Relaxed structures: Co3Ni4Al7

The amount of Fe in Co3Ni4Al7 was varied, by putting it in place of one Al atom (site 1 of 7) in cells of 28 and 14 atoms. In each cell the atoms and the lattice relaxed.

Co3Ni4Al7 (P4mm), relaxed in PBEsol (VASP):
{"group": "P4mm", "cell": {"a": 2.828, "c": 20.182}, "sites": [["Al", "1b", 0.5, 0.5, 0.0702], ["Al", "1b", 0.5, 0.5, 0.2148], ["Al", "1b", 0.5, 0.5, 0.3596], ["Al", "1b", 0.5, 0.5, 0.5002], ["Al", "1b", 0.5, 0.5, 0.6446], ["Al", "1b", 0.5, 0.5, 0.785], ["Al", "1b", 0.5, 0.5, 0.9256], ["Co", "1a", 0, 0, 0.4299], ["Co", "1a", 0, 0, 0.7146], ["Co", "1a", 0, 0, 0.8556], ["Ni", "1a", 0, 0, 0.1427], ["Ni", "1a", 0, 0, 0.2872], ["Ni", "1a", 0, 0, 0.5727], ["Ni", "1a", 0, 0, 0.9974]]}

Fe substituting for Al (site 1 of 7) in Co3Ni4Al7 (P4mm), 7.14% Fe, spin-polarized, relaxed in PBEsol (VASP):
28
Lattice="-2.8366 2.8366 0 -2.8366 -2.8366 0 2.8366 0 19.972" pbc="T T T"
Fe -1.418 -1.418 1.397
Al -1.418 1.418 1.4
Ni -2.837 0 2.803
Ni 0 0 2.803
Al -1.418 -1.418 4.233
Al -1.418 1.418 4.268
Ni -2.837 0 5.719
Ni 0 0 5.719
Al -1.418 -1.418 7.164
Al -1.418 1.418 7.171
Co -2.837 0 8.59
Co 0 0 8.59
Al -1.418 -1.418 9.991
Al -1.418 1.418 9.993
Ni -2.837 0 11.44
Ni 0 0 11.44
Al -1.418 -1.418 12.876
Al -1.418 1.418 12.878
Co -2.837 0 14.275
Co 0 0 14.275
Al -1.418 -1.418 15.693
Al -1.418 1.418 15.698
Co -2.837 0 17.109
Co 0 0 17.109
Al -1.418 -1.418 18.505
Al -1.418 1.418 18.539
Ni -2.837 0 19.953
Ni 0 0 19.953

Fe substituting for Al (site 1 of 7) in Co3Ni4Al7 (P4mm), 14.3% Fe, spin-polarized, relaxed in PBEsol (VASP):
14
Lattice="2.7956 0 0 0 2.7956 0 0 0 20.4663" pbc="T T T"
Fe 1.398 1.398 1.432
Ni 0 0 2.911
Al 1.398 1.398 4.368
Ni 0 0 5.867
Al 1.398 1.398 7.347
Co 0 0 8.785
Al 1.398 1.398 10.23
Ni 0 0 11.725
Al 1.398 1.398 13.209
Co 0 0 14.645
Al 1.398 1.398 16.084
Co 0 0 17.521
Al 1.398 1.398 18.962
Ni 0 0 20.413
